Relaxed structures: Sc3PtAu2In3

In Sc3PtAu2In3, one Au atom in 6 was replaced by Ni, Cu or Cd. All runs used one cell of 27 atoms, in which the atoms and the lattice relaxed.

Sc3PtAu2In3 (P31m), relaxed in HISS:
{"group": "P31m", "cell": {"a": 7.635, "c": 3.542}, "sites": [["Au", "2b", "1/3", "2/3", 0.5002], ["In", "3c", 0, 0.7291, 0.4999], ["Pt", "1a", 0, 0, 0.9998], ["Sc", "3c", 0, 0.3881, 0]]}

Ni substituting for Au in Sc3PtAu2In3 (P31m), 1 in 6, relaxed in r2SCAN:
{"group": "R3", "cell": {"a": 13.111, "c": 10.764}, "sites": [["Au", "3a", 0, 0, 0.5041], ["Au", "3a", 0, 0, 0.8284], ["Au", "9b", 0.0004, 0.3347, 0.833], ["In", "9b", 0.0861, 0.8507, 0.1659], ["In", "9b", 0.088, 0.5756, 0.4978], ["In", "9b", 0.0886, 0.5758, 0.1703], ["Ni", "3a", 0, 0, 0.1661], ["Pt", "9b", 0.0035, 0.6676, 0.0002], ["Sc", "9b", 0.1944, 0.0686, 0.0029], ["Sc", "9b", 0.1961, 0.0698, 0.3309], ["Sc", "9b", 0.2007, 0.4602, 0.3327]]}

Ni substituting for Au in Sc3PtAu2In3 (P31m), 1 in 6, relaxed in PBEsol:
{"group": "R3", "cell": {"a": 13.055, "c": 10.597}, "sites": [["Au", "3a", 0, 0, 0.5064], ["Au", "3a", 0, 0, 0.8265], ["Au", "9b", 0.0006, 0.3348, 0.833], ["In", "9b", 0.0867, 0.8517, 0.1658], ["In", "9b", 0.0885, 0.5749, 0.4975], ["In", "9b", 0.0892, 0.5753, 0.1706], ["Ni", "3a", 0, 0, 0.166], ["Pt", "9b", 0.0037, 0.6678, 0.0002], ["Sc", "9b", 0.1943, 0.069, 0.0025], ["Sc", "9b", 0.196, 0.0701, 0.3312], ["Sc", "9b", 0.2007, 0.4591, 0.3328]]}

Ni substituting for Au in Sc3PtAu2In3 (P31m), 1 in 6, relaxed in HSE06:
{"group": "R3", "cell": {"a": 13.147, "c": 10.711}, "sites": [["Au", "3a", 0, 0, 0.5064], ["Au", "3a", 0, 0, 0.8266], ["Au", "9b", 0.0004, 0.3344, 0.8331], ["In", "9b", 0.0868, 0.8504, 0.1658], ["In", "9b", 0.0881, 0.5755, 0.4978], ["In", "9b", 0.0887, 0.5759, 0.1702], ["Ni", "3a", 0, 0, 0.1659], ["Pt", "9b", 0.0033, 0.6676, 0.0002], ["Sc", "9b", 0.1943, 0.0691, 0.003], ["Sc", "9b", 0.1959, 0.0701, 0.3308], ["Sc", "9b", 0.201, 0.4595, 0.3328]]}

Cu substituting for Au in Sc3PtAu2In3 (P31m), 1 in 6, relaxed in r2SCAN:
{"group": "R3", "cell": {"a": 13.153, "c": 10.725}, "sites": [["Au", "3a", 0, 0, 0.5015], ["Au", "3a", 0, 0, 0.8308], ["Au", "9b", 0.0008, 0.3324, 0.1666], ["Cu", "3a", 0, 0, 0.1676], ["In", "9b", 0.0855, 0.8506, 0.1665], ["In", "9b", 0.0894, 0.5761, 0.4989], ["In", "9b", 0.0898, 0.5762, 0.1681], ["Pt", "9b", 0.0017, 0.6671, 0], ["Sc", "9b", 0.2007, 0.0713, 0.9994], ["Sc", "9b", 0.2025, 0.0728, 0.3345], ["Sc", "9b", 0.2025, 0.4617, 0.3328]]}

Cu substituting for Au in Sc3PtAu2In3 (P31m), 1 in 6, relaxed in PBEsol:
{"group": "R3", "cell": {"a": 13.097, "c": 10.557}, "sites": [["Au", "3a", 0, 0, 0.5022], ["Au", "3a", 0, 0, 0.8298], ["Au", "9b", 0.0008, 0.3324, 0.1666], ["Cu", "3a", 0, 0, 0.1679], ["In", "9b", 0.0861, 0.8517, 0.1665], ["In", "9b", 0.09, 0.5755, 0.4986], ["In", "9b", 0.0904, 0.5757, 0.1683], ["Pt", "9b", 0.0019, 0.6673, 0], ["Sc", "9b", 0.2007, 0.0718, 0.9994], ["Sc", "9b", 0.2025, 0.4609, 0.3328], ["Sc", "9b", 0.2027, 0.0733, 0.3345]]}

Cu substituting for Au in Sc3PtAu2In3 (P31m), 1 in 6, relaxed in HSE06:
{"group": "R3", "cell": {"a": 13.202, "c": 10.658}, "sites": [["Au", "3a", 0, 0, 0.5023], ["Au", "3a", 0, 0, 0.8304], ["Au", "9b", 0.0005, 0.3324, 0.1667], ["Cu", "3a", 0, 0, 0.1675], ["In", "9b", 0.0862, 0.8504, 0.1666], ["In", "9b", 0.0899, 0.5762, 0.4992], ["In", "9b", 0.0902, 0.5762, 0.1675], ["Pt", "9b", 0.0011, 0.667, 0], ["Sc", "9b", 0.202, 0.0728, 0.9993], ["Sc", "9b", 0.2031, 0.4612, 0.3328], ["Sc", "9b", 0.2036, 0.0741, 0.3346]]}

Cd substituting for Au in Sc3PtAu2In3 (P31m), 1 in 6, relaxed in r2SCAN:
{"group": "R3", "cell": {"a": 13.242, "c": 10.768}, "sites": [["Au", "3a", 0, 0, 0.4906], ["Au", "3a", 0, 0, 0.8448], ["Au", "9b", 0.0003, 0.3336, 0.8334], ["Cd", "3a", 0, 0, 0.1639], ["In", "9b", 0.089, 0.8473, 0.8362], ["In", "9b", 0.089, 0.8451, 0.1677], ["In", "9b", 0.0897, 0.8474, 0.4963], ["Pt", "9b", 0.0018, 0.6702, 0.6667], ["Sc", "9b", 0.198, 0.0709, 0.6669], ["Sc", "9b", 0.1984, 0.4556, 0.6634], ["Sc", "9b", 0.1995, 0.4573, 0.003]]}

Cd substituting for Au in Sc3PtAu2In3 (P31m), 1 in 6, relaxed in PBEsol:
{"group": "R3", "cell": {"a": 13.184, "c": 10.596}, "sites": [["Au", "3a", 0, 0, 0.1777], ["Au", "3a", 0, 0, 0.8242], ["Au", "9b", 0.0003, 0.3336, 0.1667], ["Cd", "3a", 0, 0, 0.4975], ["In", "9b", 0.0896, 0.8483, 0.1693], ["In", "9b", 0.0896, 0.8465, 0.501], ["In", "9b", 0.0902, 0.8485, 0.83], ["Pt", "9b", 0.0015, 0.6652, 0.6667], ["Sc", "9b", 0.1986, 0.0715, 0.0002], ["Sc", "9b", 0.1989, 0.4556, 0.9968], ["Sc", "9b", 0.2, 0.4572, 0.3363]]}

Cd substituting for Au in Sc3PtAu2In3 (P31m), 1 in 6, relaxed in HSE06:
{"group": "R3", "cell": {"a": 13.291, "c": 10.688}, "sites": [["Au", "3a", 0, 0, 0.4911], ["Au", "3a", 0, 0, 0.8453], ["Au", "9b", 0, 0.333, 0.1668], ["Cd", "3a", 0, 0, 0.1623], ["In", "9b", 0.0892, 0.8477, 0.836], ["In", "9b", 0.0892, 0.8453, 0.1679], ["In", "9b", 0.0898, 0.8478, 0.4964], ["Pt", "9b", 0.0015, 0.6649, 0.3334], ["Sc", "9b", 0.1988, 0.0721, 0.667], ["Sc", "9b", 0.1992, 0.4551, 0.6632], ["Sc", "9b", 0.2003, 0.4567, 0.003]]}

Cd substituting for Au in Sc3PtAu2In3 (P31m), 1 in 6, relaxed in HISS:
{"group": "R3", "cell": {"a": 13.266, "c": 10.656}, "sites": [["Au", "3a", 0, 0, 0.179], ["Au", "3a", 0, 0, 0.8241], ["Au", "9b", 0.0001, 0.3329, 0.5001], ["Cd", "3a", 0, 0, 0.4955], ["In", "9b", 0.0892, 0.8452, 0.5012], ["In", "9b", 0.0892, 0.8477, 0.1694], ["In", "9b", 0.0899, 0.8478, 0.8298], ["Pt", "9b", 0.0015, 0.6649, 0.6667], ["Sc", "9b", 0.199, 0.0725, 0.0004], ["Sc", "9b", 0.1996, 0.4551, 0.9967], ["Sc", "9b", 0.2007, 0.4567, 0.3362]]}
